Relaxed structures: CoNi2AuN

In CoNi2AuN, one Co atom in 6 was replaced by Zn or Sn. All runs used one cell of 30 atoms, in which the atoms and the lattice relaxed.

CoNi2AuN (P4/mmm), spin-polarized, relaxed in r2SCAN:
{"group": "P4/mmm", "cell": {"a": 3.852, "c": 3.752}, "sites": [["Au", "1c", 0.5, 0.5, 0], ["Co", "1a", 0, 0, 0], ["N", "1b", 0, 0, 0.5], ["Ni", "2e", 0, 0.5, 0.5]]}

CoNi2AuN (started in P4/mmm), spin-polarized, relaxed in PBEsol:
{"group": "P2/m", "cell": {"a": 3.726, "b": 3.809, "c": 3.809, "beta": 90.01}, "sites": [["Au", "1f", 0, 0.5, 0.5], ["Co", "1a", 0, 0, 0], ["N", "1d", 0.5, 0, 0], ["Ni", "1e", 0.5, 0.5, 0], ["Ni", "1g", 0.5, 0, 0.5]]}

Zn substituting for Co in CoNi2AuN (P4/mmm), 1 in 6, spin-polarized, relaxed in r2SCAN:
{"group": "C2/m", "cell": {"a": 10.823, "b": 7.664, "c": 8.541, "beta": 108.28}, "sites": [["Au", "4h", 0, 0.2485, 0.5], ["Au", "8j", 0.1631, 0.2455, 0.1653], ["Co", "2b", 0, 0.5, 0], ["Co", "4i", 0.1638, 0.5, 0.6662], ["Co", "4i", 0.1742, 0, 0.6643], ["N", "4i", 0.0842, 0.5, 0.8354], ["N", "4i", 0.0904, 0, 0.8204], ["N", "4i", 0.2483, 0.5, 0.5054], ["Ni", "4f", 0.25, 0.25, 0.5], ["Ni", "4i", 0.0805, 0, 0.334], ["Ni", "4i", 0.0822, 0.5, 0.3332], ["Ni", "4i", 0.2484, 0.5, 0.0059], ["Ni", "8j", 0.0869, 0.2486, 0.8308], ["Zn", "2a", 0, 0, 0]]}

Zn substituting for Co in CoNi2AuN (P4/mmm), 1 in 6, spin-polarized, relaxed in PBEsol:
{"group": "C2/m", "cell": {"a": 10.743, "b": 7.572, "c": 8.498, "beta": 108.76}, "sites": [["Au", "4h", 0, 0.2501, 0.5], ["Au", "8j", 0.1632, 0.2459, 0.1658], ["Co", "2b", 0, 0.5, 0], ["Co", "4i", 0.1646, 0.5, 0.6678], ["Co", "4i", 0.1727, 0, 0.6602], ["N", "4i", 0.0837, 0.5, 0.8358], ["N", "4i", 0.0922, 0, 0.8158], ["N", "4i", 0.2476, 0.5, 0.5077], ["Ni", "4f", 0.25, 0.25, 0.5], ["Ni", "4i", 0.08, 0, 0.3338], ["Ni", "4i", 0.0825, 0.5, 0.3328], ["Ni", "4i", 0.2484, 0.5, 0.0069], ["Ni", "8j", 0.0874, 0.2484, 0.8312], ["Zn", "2a", 0, 0, 0]]}

Sn substituting for Co in CoNi2AuN (P4/mmm), 1 in 6, spin-polarized, relaxed in r2SCAN:
{"group": "C2/m", "cell": {"a": 10.931, "b": 7.664, "c": 8.695, "beta": 109.4}, "sites": [["Au", "4h", 0, 0.2472, 0.5], ["Au", "8j", 0.1652, 0.2503, 0.1699], ["Co", "2b", 0, 0.5, 0], ["Co", "4i", 0.1615, 0.5, 0.6657], ["Co", "4i", 0.178, 0, 0.6567], ["N", "4i", 0.0838, 0.5, 0.8354], ["N", "4i", 0.0966, 0, 0.8066], ["N", "4i", 0.2457, 0.5, 0.5092], ["Ni", "4f", 0.25, 0.25, 0.5], ["Ni", "4i", 0.0805, 0, 0.3357], ["Ni", "4i", 0.0808, 0.5, 0.3353], ["Ni", "4i", 0.2468, 0.5, 0.0067], ["Ni", "8j", 0.0887, 0.2497, 0.8296], ["Sn", "2a", 0, 0, 0]]}

Sn substituting for Co in CoNi2AuN (P4/mmm), 1 in 6, spin-polarized, relaxed in PBEsol:
{"group": "C2/m", "cell": {"a": 10.855, "b": 7.582, "c": 8.63, "beta": 109.69}, "sites": [["Au", "4h", 0, 0.2492, 0.5], ["Au", "8j", 0.1651, 0.2504, 0.1696], ["Co", "2b", 0, 0.5, 0], ["Co", "4i", 0.1636, 0.5, 0.6687], ["Co", "4i", 0.1784, 0, 0.6546], ["N", "4i", 0.0837, 0.5, 0.8365], ["N", "4i", 0.0981, 0, 0.802], ["N", "4i", 0.2451, 0.5, 0.5121], ["Ni", "4f", 0.25, 0.25, 0.5], ["Ni", "4i", 0.08, 0, 0.3362], ["Ni", "4i", 0.0808, 0.5, 0.3345], ["Ni", "4i", 0.2466, 0.5, 0.0092], ["Ni", "8j", 0.0887, 0.2494, 0.8282], ["Sn", "2a", 0, 0, 0]]}
